Crystal record: NbWAl (Imma)

NbWAl was derived from NbVAl (Imma) by replacing V by W.

How was it computed?
r2SCAN: meta-GGA DFT (our DFT code), gave the structure
HSE06: hybrid DFT (our DFT code), relaxed for itself
PBEsol: plane-wave DFT (our DFT code), relaxed for itself
r2SCAN+SOC: meta-GGA DFT (our DFT code), relaxed for itself

Computing times, on virtual CPUs of a shared AMD EPYC server
Method | k-points | One run
r2SCAN (our DFT code) | 10×10×10 | 75 s on 1 CPU
PBEsol (our DFT code) | 10×10×10 | 77 s on 1 CPU
OFR2 (VASP) | 10×10×10 | not given
r2SCAN+SOC (our DFT code) | 10×10×10 | 1.9 min on 2 CPUs
HSEsol (our DFT code) | 8×8×8 | 46 s on 6 CPUs
HSE06 (our DFT code) | 8×8×8 | 88 s on 6 CPUs
PBEsol+DMFT (w2dynamics) | 8×8×8 | not given
One run is the wall time to compute the 6-atom cell from scratch, at fixed geometry with those k-points, plus any analysis of its bands, orbitals and charges, which differs between methods. DMFT's k-points and times are for primitive cells, which can have fewer atoms, and one run covers its bands and all the iterations of its loop.

HSE06 tends to make a metal's bands too wide and its moments too large, so a GGA is often nearer to measurement. The density of states is a broadened average over interpolated bands, and can be 20% or more from the value at the Fermi level itself.

What does the calculation predict?
Formation energy (eV/atom): r2SCAN gives −0.132, HSE06 gives −0.127, PBEsol gives −0.087, r2SCAN+SOC gives −0.133
Volume per atom (Å³): r2SCAN gives 16.53, HSE06 gives 16.42, PBEsol gives 16.28, r2SCAN+SOC gives 16.53
Bulk modulus (GPa): PBEsol gives 203
Density of states at E_F (states/eV per atom): r2SCAN gives 0.61, HSE06 gives 0.48, PBEsol gives 0.65, r2SCAN+SOC gives 0.54
Shear modulus (GPa): PBEsol gives 88
Debye temperature from elasticity (K): PBEsol gives 384
Highest phonon at Γ (cm⁻¹): r2SCAN gives 524, HSE06 gives 533, PBEsol gives 524

It has no band gap in r2SCAN, and the states at the Fermi level are mainly Nb d and W d. It has none in HSEsol or HSE06 either. Dynamical mean-field theory (PBEsol+DMFT in w2dynamics; U = 3 eV and J = 0.48 eV on Nb d) describes the paramagnet at 600 K. Such results depend on U and J. The paramagnet is a Fermi liquid. It has a mass enhancement of 1.1 and no large unscreened d moment.

What is known of its stability?
At 0 K, r2SCAN finds no imaginary vibration at the zone centre.

Where are the atoms?
The crystal is orthorhombic (Imma). Its primitive cell in fractional coordinates:
a, b, c = 5.21, 5.21, 5.21 Å; α, β, γ = 120.63°, 120.46°, 89.07°
Al 0.5 0 0.5
Al 0 0 0
W 0 0.5 0
W 0 0 0.5
Nb 0.3776 0.6276 0.75
Nb 0.6224 0.3724 0.25